Relaxed structures: TaSn

In TaSn, every Sn atom was replaced by Al or In. Each began in the structure of TaSn, and the atoms and the lattice relaxed within its symmetry.

TaSn (P213), relaxed in TM (VASP):
{"group": "P2_13", "cell": {"a": 5.388}, "sites": [["Sn", "4a", 0.097, 0.597, 0.903], ["Ta", "4a", 0.1094, 0.1094, 0.1094]]}

TaAl (P213), unstable to distortion according to a learned potential, relaxed in r2SCAN+SOC (our DFT code):
{"group": "P2_13", "cell": {"a": 5.152}, "sites": [["Al", "4a", 0.0965, 0.5965, 0.9035], ["Ta", "4a", 0.103, 0.103, 0.103]]}

TaAl (P213), unstable to distortion according to a learned potential, relaxed in TM (VASP):
{"group": "P2_13", "cell": {"a": 5.137}, "sites": [["Al", "4a", 0.0967, 0.5967, 0.9033], ["Ta", "4a", 0.1027, 0.1027, 0.1027]]}

TaIn (P213), unstable to distortion according to a learned potential, relaxed in r2SCAN (our DFT code):
{"group": "P2_13", "cell": {"a": 5.427}, "sites": [["In", "4a", 0.0959, 0.5959, 0.9041], ["Ta", "4a", 0.105, 0.105, 0.105]]}

TaIn (P213), unstable to distortion according to a learned potential, relaxed in PBEsol (our DFT code):
{"group": "P2_13", "cell": {"a": 5.389}, "sites": [["In", "4a", 0.096, 0.596, 0.904], ["Ta", "4a", 0.1042, 0.1042, 0.1042]]}

TaIn (P213), unstable to distortion according to a learned potential, relaxed in r2SCAN+SOC (our DFT code):
{"group": "P2_13", "cell": {"a": 5.425}, "sites": [["In", "4a", 0.0959, 0.5959, 0.9041], ["Ta", "4a", 0.1048, 0.1048, 0.1048]]}

TaIn (P213), unstable to distortion according to a learned potential, relaxed in TM (VASP):
{"group": "P2_13", "cell": {"a": 5.4}, "sites": [["In", "4a", 0.096, 0.596, 0.904], ["Ta", "4a", 0.1042, 0.1042, 0.1042]]}

TaIn (P213), unstable to distortion according to a learned potential, relaxed in HSE06 (our DFT code):
{"group": "P2_13", "cell": {"a": 5.425}, "sites": [["In", "4a", 0.0959, 0.5959, 0.9041], ["Ta", "4a", 0.1052, 0.1052, 0.1052]]}

TaAl (P213), held on the lattice of TaSn, relaxed in r2SCAN (our DFT code):
{"group": "P2_13", "cell": {"a": 5.419}, "sites": [["Al", "4a", 0.0962, 0.5962, 0.9038], ["Ta", "4a", 0.1064, 0.1064, 0.1064]]}

TaAl (P213), held on the lattice of TaSn, relaxed in PBEsol (our DFT code):
{"group": "P2_13", "cell": {"a": 5.387}, "sites": [["Al", "4a", 0.0964, 0.5964, 0.9036], ["Ta", "4a", 0.1059, 0.1059, 0.1059]]}

TaAl (P213), held on the lattice of TaSn, relaxed in r2SCAN+SOC (our DFT code):
{"group": "P2_13", "cell": {"a": 5.418}, "sites": [["Al", "4a", 0.0962, 0.5962, 0.9038], ["Ta", "4a", 0.1064, 0.1064, 0.1064]]}

TaAl (P213), held on the lattice of TaSn, relaxed in TM (VASP):
{"group": "P2_13", "cell": {"a": 5.387}, "sites": [["Al", "4a", 0.0965, 0.5965, 0.9035], ["Ta", "4a", 0.1056, 0.1056, 0.1056]]}

TaAl (P213), held on the lattice of TaSn, relaxed in HSE06 (our DFT code):
{"group": "P2_13", "cell": {"a": 5.408}, "sites": [["Al", "4a", 0.0962, 0.5962, 0.9038], ["Ta", "4a", 0.1067, 0.1067, 0.1067]]}
